Crystal record: Ti3Cr2N5 (R-3m)

The starting structure is that of TiN (Fm-3m), with 2/5 of the Ti replaced by Cr in one ordered arrangement.

Structure relaxed by PBE in our DFT code. Also run on that structure: r2SCAN (our DFT code) and PBEsol (VASP). Relaxed separately: the machine-learned potential MACE-MPA-0.

Computing times, on virtual CPUs of a shared Intel Xeon (Granite Rapids) server
Method | k-points | One run
PBE (our DFT code) | 12×12×12 | 50 s on 16 CPUs
PBEsol (VASP) | 12×12×12 | not given
r2SCAN (our DFT code) | 12×12×12 | 65 s on 12 CPUs
MACE-MPA-0 | n/a | under 1 s on 1 CPU
One run is the wall time to compute the 10-atom cell from scratch, at fixed geometry with those k-points, plus any analysis of its bands, orbitals and charges, which differs between methods.

The density of states is a broadened average over interpolated bands, and can be 20% or more from the value at the Fermi level itself. Bulk Ti3Cr2N5 was computed with parallel spins. At its relaxed geometry under PBE, the lower of two antiparallel starts ends about 25 meV per magnetic atom lower, so the moment, gap and stability given are not the ground state's.

The crystal is trigonal, R-3m (No. 166, hexagonal axes), with a = 2.997 Å, c = 35.885 Å. Its sites are N 6c (0, 0, 0.1023), 3b (0, 0, 1/2), 6c (0, 0, 0.2991); Ti 6c (0, 0, 0.4019), 3a (0, 0, 0); Cr 6c (0, 0, 0.2005).

Property | Method and value
Formation energy (eV/atom) | PBE gives −1.178, MACE-MPA-0 gives −1.218
Bulk modulus (GPa) | MACE-MPA-0 gives 225
Density of states within 0.4 eV of E_F (states/eV per atom) | PBE gives 0.47, r2SCAN gives 0.29, PBEsol gives 0.51

At 0 K, MACE-MPA-0 finds no imaginary vibration in a supercell of 40 atoms.